Relaxed structures: AgIn

Films of AgIn with (11-20) faces were cut to different thicknesses. Each has the bulk's composition, and bare surfaces. The in-plane lattice was held at the bulk's, and all atoms relaxed.

The (11-20) surface of AgIn (P-6m2), 6.3 Å film, relaxed in PBEsol (Quantum ESPRESSO):
8
Lattice="4.5115 0 0 0 5.5244 0 0 0 17.7508" pbc="T T F"
In 2.256 0.994 6.559
Ag 0 2.592 6.853
In 2.256 3.819 7.835
Ag 0 5.485 8.067
Ag 0 2.723 9.683
In 2.256 1.057 9.916
Ag 0 5.354 10.898
In 2.256 3.756 11.192

The (11-20) surface of AgIn (P-6m2), 11.1 Å film, relaxed in PBEsol (Quantum ESPRESSO):
14
Lattice="4.5115 0 0 0 5.5244 0 0 0 22.5016" pbc="T T F"
In 2.256 0.906 6.334
Ag 0 2.387 7.011
In 2.256 3.784 7.73
Ag 0 5.382 8.29
In 2.256 1.067 9.617
Ag 0 2.876 9.785
Ag 0 0.168 11.251
In 2.256 3.858 11.251
Ag 0 2.876 12.717
In 2.256 1.067 12.885
Ag 0 5.382 14.211
In 2.256 3.784 14.772
Ag 0 2.387 15.491
In 2.256 0.906 16.168
